Computed properties of Fe2PtPdNi2 (P4/mmm)

The starting structure is that of NiFe (P4/mmm), with 1/3 of the Ni replaced by Pd and 1/3 of the Fe replaced by Pt in one ordered arrangement.

Structure relaxed by r2SCAN in our DFT code. Relaxed separately: the hybrid HSE06 (our DFT code) and PBEsol (our DFT code).

Computing times, on virtual CPUs of a shared AMD EPYC server
Method | k-points | One run
r2SCAN (our DFT code) | 13×13×3 | 75 s on 1 CPU
PBEsol (our DFT code) | 13×13×3 | 40 s on 1 CPU
v2-sregTM (VASP) | 13×13×3 | not given
SCAN (VASP) | 13×13×3 | not given
r2SCAN+SOC (VASP) | 13×13×3 | not given
HSE06 (our DFT code) | 11×11×3 | 62 s on 8 CPUs
PBEsol+DMFT (w2dynamics) | 18×18×4 | not given
One run is the wall time to compute the 6-atom cell from scratch, at fixed geometry with those k-points, plus any analysis of its bands, orbitals and charges, which differs between methods. DMFT's k-points and times are for primitive cells, which can have fewer atoms, and one run covers its bands and all the iterations of its loop.

r2SCAN tends to overstate a metal's moments. HSE06 tends to make a metal's bands too wide and its moments too large, so a GGA is often nearer to measurement. The density of states is a broadened average over interpolated bands, and can be 20% or more from the value at the Fermi level itself. Bulk Fe2PtPdNi2 was computed with parallel spins. At its relaxed geometry under PBEsol, the lower of two antiparallel starts ends within 15 meV per magnetic atom, so the true order is left open.

data_Fe2PtPdNi2
_symmetry_space_group_name_H-M 'P4/mmm'
_symmetry_Int_Tables_number 123
_cell_length_a 2.663
_cell_length_b 2.663
_cell_length_c 10.777
_cell_angle_alpha 90
_cell_angle_beta 90
_cell_angle_gamma 90
loop_
_atom_site_label
_atom_site_fract_x
_atom_site_fract_y
_atom_site_fract_z
Fe1 0 0 0.3236
Ni1 0.5 0.5 0.1717
Pd1 0.5 0.5 0.5
Pt1 0 0 0

At 0 K, PBEsol finds no imaginary vibration at the zone centre.

Property | Method and value
Formation energy (eV/atom) | r2SCAN gives −0.090, HSE06 gives −0.266, PBEsol gives −0.031
Spin moment per atom (μB) | r2SCAN gives 1.38, HSE06 gives 1.56, PBEsol gives 1.23
Volume per atom (Å³) | r2SCAN gives 12.74, HSE06 gives 13.11, PBEsol gives 12.35
Bulk modulus (GPa) | r2SCAN gives 200, HSE06 gives 179, PBEsol gives 219
Density of states at E_F (states/eV per atom) | r2SCAN gives 0.94, HSE06 gives 0.36, PBEsol gives 1.12

It has no band gap in r2SCAN, and the states at the Fermi level are mainly Ni d and Fe d. It has none in HSE06 either. Dynamical mean-field theory (PBEsol+DMFT in w2dynamics; U = 6.6 eV and J = 0.82 eV on Fe d; U = 8.5 eV and J = 0.93 eV on Ni d; U = 5.1 eV and J = 0.7 eV on Pd d) describes the paramagnet at 600 K. Such results depend on U and J. The paramagnet is a bad metal, in which d electrons of Fe scatter too strongly to form quasiparticles, so it has no mass enhancement. It has unscreened d moments of up to 2.6 μB.